Relaxed structures: Cs2SnI6

Films of Cs2SnI6 with (111) faces were cut to different thicknesses. Each has the bulk's composition, and bare surfaces. The in-plane lattice was held at the bulk's, and all atoms relaxed.

The (111) surface of Cs2SnI6 (Fm-3m), 6.7 Å film, relaxed in r2SCAN (VASP):
9
Lattice="8.3735 0 0 -4.1867 7.2516 0 0 0 16.336" pbc="T T F"
I 4.187 0.06 6.496
I 2.145 3.596 6.496
I 6.228 3.596 6.496
Cs 0 0 6.742
Sn 4.187 2.417 8.168
Cs 0 4.834 9.594
I 2.145 1.238 9.84
I 6.228 1.238 9.84
I 4.187 4.775 9.84

The (111) surface of Cs2SnI6 (Fm-3m), 13.3 Å film, relaxed in r2SCAN (VASP):
18
Lattice="8.3735 0 0 -4.1867 7.2516 0 0 0 23.008" pbc="T T F"
I 4.187 0.039 6.421
I 2.127 3.606 6.421
I 6.246 3.606 6.421
Cs 0 0 6.669
Sn 4.187 2.417 8.037
I 2.163 1.249 9.758
I 6.21 1.249 9.758
Cs 0 4.834 9.781
I 4.187 4.754 9.758
Cs 4.187 2.417 13.227
I 0 2.498 13.251
I -2.024 6.003 13.251
I 2.024 6.003 13.251
Sn 0 4.834 14.971
Cs 0 0 16.34
I -2.059 3.645 16.587
I 2.059 3.645 16.587
I 0 7.212 16.587

The (111) surface of Cs2SnI6 (Fm-3m), 20.0 Å film, relaxed in r2SCAN (VASP):
27
Lattice="8.3735 0 0 -4.1867 7.2516 0 0 0 29.6801" pbc="T T F"
I 4.187 0.039 6.336
I 2.127 3.606 6.336
I 6.247 3.606 6.336
Cs 0 0 6.59
Sn 4.187 2.417 7.949
I 2.164 1.249 9.673
I 6.209 1.249 9.673
Cs 0 4.834 9.706
I 4.187 4.753 9.673
Cs 4.187 2.417 13.135
I 0 2.479 13.174
I -2.04 6.012 13.174
I 2.04 6.012 13.174
Sn 0 4.834 14.84
Cs 0 0 16.545
I -2.04 3.657 16.506
I 2.04 3.657 16.506
I 0 7.19 16.506
I 2.023 1.168 20.007
I 6.351 1.168 20.007
Cs 0 4.834 19.974
I 4.187 4.916 20.007
Sn 0 0 21.731
Cs 4.187 2.417 23.09
I 0 2.378 23.344
I -2.127 6.062 23.344
I 2.127 6.062 23.344
